Relaxed structures: VMoRu

Films of VMoRu with (100) faces were cut to different thicknesses. Each has the bulk's composition, and bare surfaces. The in-plane lattice was held at the bulk's, and all atoms relaxed.

VMoRu (P4/nmm), relaxed in r2SCAN+D3(BJ):
{"group": "P4/nmm", "origin": 2, "cell": {"a": 3.017, "c": 9.229}, "sites": [["Mo", "2c", 0.25, 0.25, 0.4167], ["Ru", "2c", 0.25, 0.25, 0.1003], ["V", "2c", 0.25, 0.25, 0.7574]]}

The (100) surface of VMoRu (P4/nmm), 4.5 Å film, spin-polarized, relaxed in r2SCAN (doubtful):
9
Lattice="3.0306 0 0 0 9.2763 0 0 0 16.0144" pbc="T T F"
Mo 0 3.755 6.554
V 0 7.043 6.595
Ru 0 1.023 6.667
V 1.515 2.3 8.007
Mo 1.515 5.355 8.007
Ru 1.515 8.355 8.007
Ru 0 1.023 9.348
V 0 7.043 9.42
Mo 0 3.755 9.46

The (100) surface of VMoRu (P4/nmm), 4.5 Å film, spin-polarized, relaxed in PBEsol:
9
Lattice="3.014 0 0 0 9.2076 0 0 0 16.0144" pbc="T T F"
Ru 0 1.066 6.61
Mo 0 3.698 6.58
V 0 6.978 6.645
V 1.507 2.229 8.007
Mo 1.507 5.346 8.007
Ru 1.507 8.299 8.007
Ru 0 1.066 9.405
Mo 0 3.698 9.434
V 0 6.978 9.37

The (100) surface of VMoRu (P4/nmm), 4.5 Å film, spin-polarized, relaxed in r2SCAN+D3(BJ) (doubtful):
9
Lattice="3.0172 0 0 0 9.2299 0 0 0 16.0144" pbc="T T F"
Mo 0 3.726 6.539
Ru 0 1.025 6.647
V 0 7.017 6.592
V 1.509 2.276 8.007
Mo 1.509 5.319 8.007
Ru 1.509 8.322 8.007
Ru 0 1.025 9.367
V 0 7.017 9.423
Mo 0 3.726 9.476

The (100) surface of VMoRu (P4/nmm), 6.0 Å film, relaxed in r2SCAN:
12
Lattice="3.0306 0 0 0 9.2763 0 0 0 17.5216" pbc="T T F"
Mo 0 3.763 6.584
Ru 0 0.93 6.747
V 0 7.158 6.667
Mo 1.515 5.385 7.906
Ru 1.515 8.364 7.899
V 1.515 2.345 7.964
Ru 0 0.912 9.623
Mo 0 3.892 9.616
V 0 6.931 9.558
Ru 1.515 8.346 10.774
V 1.515 2.118 10.855
Mo 1.515 5.513 10.937

The (100) surface of VMoRu (P4/nmm), 6.0 Å film, relaxed in PBEsol:
12
Lattice="3.014 0 0 0 9.2076 0 0 0 17.5216" pbc="T T F"
Mo 0 3.739 6.585
V 0 7.106 6.679
Ru 0 0.901 6.758
Mo 1.507 5.354 7.919
Ru 1.507 8.31 7.927
V 1.507 2.342 7.962
Ru 0 0.898 9.594
Mo 0 3.854 9.602
V 0 6.865 9.559
V 1.507 2.102 10.842
Ru 1.507 8.307 10.764
Mo 1.507 5.468 10.936

The (100) surface of VMoRu (P4/nmm), 6.0 Å film, relaxed in r2SCAN+D3(BJ):
12
Lattice="3.0172 0 0 0 9.2299 0 0 0 17.5216" pbc="T T F"
Mo 0 3.739 6.576
Ru 0 0.924 6.737
V 0 7.118 6.661
Mo 1.509 5.36 7.908
Ru 1.509 8.325 7.898
V 1.509 2.331 7.966
Ru 0 0.905 9.624
Mo 0 3.87 9.613
V 0 6.899 9.556
Ru 1.509 8.306 10.785
V 1.509 2.112 10.86
Mo 1.509 5.491 10.946

The (100) surface of VMoRu (P4/nmm), 7.5 Å film, relaxed in r2SCAN:
15
Lattice="3.0306 0 0 0 9.2763 0 0 0 19.0288" pbc="T T F"
Mo 0 3.757 6.55
V 0 7.164 6.635
Ru 0 0.984 6.711
Mo 1.515 5.365 7.917
Ru 1.515 8.337 7.863
V 1.515 2.259 8.013
Ru 0 0.904 9.514
Mo 0 3.884 9.514
V 0 6.963 9.514
V 1.515 2.259 11.015
Mo 1.515 5.365 11.112
Ru 1.515 8.337 11.165
Ru 0 0.984 12.318
V 0 7.164 12.393
Mo 0 3.757 12.479

The (100) surface of VMoRu (P4/nmm), 7.5 Å film, relaxed in PBEsol:
15
Lattice="3.014 0 0 0 9.2076 0 0 0 19.0288" pbc="T T F"
Mo 0 3.732 6.565
V 0 7.103 6.646
Ru 0 0.955 6.732
Mo 1.507 5.337 7.926
Ru 1.507 8.279 7.885
V 1.507 2.256 8.017
Ru 0 0.894 9.514
Mo 0 3.859 9.514
V 0 6.904 9.514
V 1.507 2.256 11.012
Mo 1.507 5.337 11.103
Ru 1.507 8.279 11.144
Ru 0 0.955 12.297
V 0 7.103 12.383
Mo 0 3.732 12.464

The (100) surface of VMoRu (P4/nmm), 7.5 Å film, relaxed in r2SCAN+D3(BJ):
15
Lattice="3.0172 0 0 0 9.2299 0 0 0 19.0288" pbc="T T F"
Mo 0 3.735 6.545
V 0 7.123 6.63
Ru 0 0.979 6.705
Mo 1.509 5.344 7.919
Ru 1.509 8.298 7.864
V 1.509 2.249 8.016
Ru 0 0.891 9.514
Mo 0 3.865 9.514
V 0 6.933 9.514
V 1.509 2.249 11.013
Mo 1.509 5.344 11.11
Ru 1.509 8.298 11.164
Ru 0 0.979 12.324
V 0 7.123 12.398
Mo 0 3.735 12.483
